Crystal record: Al4HfC4 (P-3m1)

Al4HfC4 was modelled from Al4ZrC4 (P-3m1) by replacing Zr by Hf.

The geometry is from PBE (VASP, 520 eV cutoff) under symmetry constraints. Values from the machine-learned potential SevenNet-l3i5 follow a separate relaxation.

Computing times, on virtual CPUs of a shared server
Method | k-points | One run
PBE (VASP) | 12×12×2 | not given
r2SCAN (GPAW) | 12×12×2 | 3.3 min on 8 CPUs
SevenNet-l3i5 | n/a | 1.5 s on 1 CPU
One run is the wall time to compute the 18-atom cell from scratch, at fixed geometry with those k-points, plus any analysis of its bands, orbitals and charges, which differs between methods.

The density of states is a broadened average over interpolated bands, and can be 20% or more from the value at the Fermi level itself. The formation energy's elemental references include diamond-cubic C.

The crystal is trigonal (P-3m1). Its primitive cell in fractional coordinates:
a, b, c = 3.338, 3.338, 22.03 Å; α, β, γ = 90°, 90°, 120°
C 0 0 0.5
C 0 0 0.7476
C 0 0 0
C 0.6667 0.3333 0.3669
C 0 0 0.2524
C 0.6667 0.3333 0.1228
C 0.3333 0.6667 0.8772
C 0.3333 0.6667 0.6331
Al 0.3333 0.6667 0.5455
Al 0.6667 0.3333 0.4545
Al 0 0 0.836
Al 0 0 0.164
Al 0 0 0.6489
Al 0 0 0.3511
Al 0.3333 0.6667 0.7332
Al 0.6667 0.3333 0.2668
Hf 0.3333 0.6667 0.0604
Hf 0.6667 0.3333 0.9396

Formation energy (eV/atom): PBE gives −0.343, SevenNet-l3i5 gives −0.349
Volume per atom (Å³): PBE gives 11.81, SevenNet-l3i5 gives 11.83
Bulk modulus (GPa): SevenNet-l3i5 gives 175
Density of states within 0.4 eV of E_F (states/eV per atom): PBE gives 0.11

It has no band gap in PBE, and the states at the Fermi level are mainly C p and Hf d.

At 0 K, SevenNet-l3i5 finds no imaginary vibration in a supercell of 72 atoms.